Relaxed structures: Ba3TiMoO8

One point defect at a time was put into Ba3TiMoO8: Ba vacancy (6-fold site); Ba vacancy (10-fold site). The perfect cell has 26 atoms. Its lattice was held, and the atoms relaxed.

A neutral Ba vacancy (6-fold site) in Ba3TiMoO8 (R3m), 26-atom cell, spin-polarized, relaxed in PBEsol (Quantum ESPRESSO):
25
Lattice="2.9498 -5.1091 0 -2.9498 -5.1091 0 -2.9498 1.703 -14.2184" pbc="T T T"
O -2.95 -1.703 -14.093
Ti -2.95 -5.109 -12.663
O -2.95 -6.745 -11.885
O -4.366 -4.291 -11.885
O -1.533 -4.291 -11.885
Ba -2.95 -1.703 -11.607
Ba 0 -3.406 -9.95
O -1.493 -5.95 -9.253
O -2.95 -3.427 -9.253
O -1.457 -0.841 -9.253
Mo -2.95 -5.109 -8.689
O 0 -3.406 -7.37
Ba 0 -6.812 -6.918
O -2.95 -5.109 -6.933
Ti 0 -3.406 -5.563
O -1.471 -7.661 -4.962
O 0 -5.114 -4.962
O -1.479 -2.552 -4.962
Ba -2.95 -5.109 -4.314
Ba 0 -6.812 -2.852
O -1.429 -4.231 -2.274
O 1.429 -4.231 -2.274
O 0 -1.756 -2.274
Mo 0 -3.406 -1.63
O 0 -6.812 -0.246

A neutral Ba vacancy (10-fold site) in Ba3TiMoO8 (R3m), 26-atom cell, spin-polarized, relaxed in PBEsol (Quantum ESPRESSO):
25
Lattice="2.9498 -5.1091 0 -2.9498 -5.1091 0 -2.9498 1.703 -14.2184" pbc="T T T"
Ba 0 -3.406 -14.052
O -2.95 -1.703 -14.058
Ti -2.95 -5.109 -12.68
O -2.95 -6.823 -12.12
O -4.434 -4.252 -12.12
O -1.465 -4.252 -12.12
Ba 0 -3.406 -10.11
O -1.506 -5.943 -9.182
O -2.95 -3.441 -9.182
O -1.444 -0.834 -9.182
Mo -2.95 -5.109 -8.615
O 0 -3.406 -7.368
Ba 0 -6.812 -7.045
O -2.95 -5.109 -6.835
Ti 0 -3.406 -5.558
O -1.484 -7.669 -4.909
O 0 -5.099 -4.909
O -1.466 -2.56 -4.909
Ba -2.95 -5.109 -4.336
Ba 0 -6.812 -2.882
O -1.462 -4.25 -2.148
O 1.462 -4.25 -2.148
O 0 -1.718 -2.148
Mo 0 -3.406 -1.566
O 0 -6.812 -0.281
